Relaxed structures: CoNiGeSi

In CoNiGeSi, every Ni atom was replaced by Ru, Pd or Pt. Each began in the structure of CoNiGeSi, and the atoms and the lattice relaxed within its symmetry.

CoRuGeSi (Pmn21), spin-polarized, relaxed in PBEsol (VASP):
{"group": "Pmn2_1", "cell": {"a": 2.984, "b": 5.638, "c": 6.212}, "sites": [["Co", "2a", 0, 0.7613, 0.8038], ["Ge", "2a", 0, 0.4339, 0.0604], ["Ru", "2a", 0, 0.2477, 0.6953], ["Si", "2a", 0, 0.9452, 0.4405]]}

CoPtGeSi (Pmn21), held on the lattice of CoNiGeSi, relaxed in PBEsol (VASP):
{"group": "Pmn2_1", "cell": {"a": 3.211, "b": 5.258, "c": 5.796}, "sites": [["Co", "2a", 0, 0.764, 0.8076], ["Ge", "2a", 0, 0.4142, 0.0814], ["Pt", "2a", 0, 0.2537, 0.6871], ["Si", "2a", 0, 0.9378, 0.4239]]}
